Trigonal Ag2Cu4Au3Sn3 from first principles

Ag2Cu4Au3Sn3 was built from Ag2Cu4Ni3Sn3 (P3m1; itself made from Cu3Sn by substitution) by replacing Ni by Au.

VASP relaxed the cell in PBEsol, with PBE PAW potentials (Cu, Ag, Sn_d, Au), a 500 eV cutoff, Gaussian smearing of 0.1 eV. A copy was also relaxed with the machine-learned potential PET-OMat-S.

Computing times, on virtual CPUs of a shared Intel Xeon server
Method | k-points | One run
PBEsol (VASP) | 9×9×3 | 88 s on 6 CPUs
r2SCAN (VASP) | 9×9×3 | 4.8 min on 6 CPUs
MS-B86bl (VASP) | 9×9×3 | 5.7 min on 6 CPUs
PET-OMat-S | n/a | under 1 s on 1 CPU
One run is the wall time to compute the 12-atom cell from scratch, at fixed geometry with those k-points, plus any analysis of its bands, orbitals and charges, which differs between methods.

A machine-learned potential finds that this structure, once disturbed, distorts and gains at least 54 meV per atom. The density of states is a broadened average over interpolated bands, and can be 20% or more from the value at the Fermi level itself.

data_Ag2Cu4Au3Sn3
_symmetry_space_group_name_H-M 'P3m1'
_symmetry_Int_Tables_number 156
_cell_length_a 4.568
_cell_length_b 4.568
_cell_length_c 11.107
_cell_angle_alpha 90
_cell_angle_beta 90
_cell_angle_gamma 120
loop_
_atom_site_label
_atom_site_fract_x
_atom_site_fract_y
_atom_site_fract_z
Au1 0.6667 0.3333 0.3971
Au2 0.3333 0.6667 0.6033
Au3 0.3333 0.6667 0.0849
Cu1 0.3333 0.6667 0.8395
Cu2 0 0 0.7643
Cu3 0.6667 0.3333 0.1593
Cu4 0 0 0.242
Ag1 0.6667 0.3333 0.9101
Ag2 0 0 0.5007
Sn1 0 0 0.002
Sn2 0.6667 0.3333 0.6657
Sn3 0.3333 0.6667 0.3312

Property | PBEsol | PET-OMat-S
Formation energy (eV/atom) | 0.028 | 0.037
Volume per atom (Å³) | 16.73 | 17.73
Density of states within 0.4 eV of E_F (states/eV per atom) | 0.25 | n/a

It has no band gap in PBEsol.

At 0 K, PET-OMat-S finds a vibration that is very soft or unstable. In PBEsol it is unstable against its elements.